Monoclinic Ga8TeSSe6 from first principles

Ga8TeSSe6 was modelled from Ga4TeSe3 (Cm; itself made from GaSe by substitution) by replacing 50% of the Te by S in an ordered pattern.

How was it computed?
VASP relaxed the cell in r2SCAN+D3(BJ), with PBE PAW potentials (S, Ga_d, Se, Te), a 450 eV cutoff, Gaussian smearing of 0.02 eV. That geometry also served for the hybrid PBE0@PBE (GPAW).

Computing times, on virtual CPUs of a shared server
Method | k-points | One run
r2SCAN+D3(BJ) (VASP) | 7×4×7 | not given
r2SCAN+D3(BJ) (GPAW) | 7×4×7 | 14 min on 8 CPUs
GLLB-SC (GPAW) | 7×4×7 | 11 min on 4 CPUs
PBE0@PBE (GPAW) | 4×2×4 | 18 min on 4 CPUs
One run is the wall time to compute the 16-atom cell from scratch, at fixed geometry with those k-points, plus any analysis of its bands, orbitals and charges, which differs between methods.

Spin-orbit coupling is left out of the properties listed below, though the crystal holds Te. The formation energy's elemental references include the S8 molecule.

Where are the atoms?
Monoclinic, Cm (No. 8), with a = 32.828 Å, b = 3.777 Å, c = 6.527 Å, β = 100.9°
Ga 2a (0.9622, 0, 0.959), 2a (0.5373, 0, 0.525), 2a (0.2895, 0, 0.627), 2a (0.2144, 0, 0.560), 2a (0.4618, 0, 0.457), 2a (0.0377, 0, 0.034), 2a (0.7893, 0, 0.126), 2a (0.7140, 0, 0.050)
Se 2a (0.4267, 0, 0.758), 2a (0.1786, 0, 0.854), 2a (0.3252, 0, 0.995), 2a (0.5731, 0, 0.896), 2a (0.9262, 0, 0.257), 2a (0.8250, 0, 0.494)
S 2a (0.0680, 0, 0.393)
Te 2a (0.6710, 0, 0.349)

What does the calculation predict?
Method | Band gap (eV) | Formation energy (eV/atom) | Volume per atom (Å³) | Harmonic-mean electron mass (m_e)
r2SCAN+D3(BJ) | 1.27 | −0.649 | 24.83 | 0.190
PBE0@PBE | 2.19 | n/a | n/a | n/a

In r2SCAN+D3(BJ) the gap is direct. Local-orbital PBE+D3(BJ) in the program SIESTA disagrees on the band gap, giving 0.65 eV. LDA in the program GPAW disagrees on the band gap, giving 0.65 eV.

What is known of its stability?
At 0 K, the machine-learned potential PET-OMat-S+D3(BJ) finds no imaginary vibration in a supercell of 64 atoms. Its r2SCAN+D3(BJ) energy of mixing from Ga4TeSe3 and Ga4SSe3 in the Cm structure is +4 meV/atom.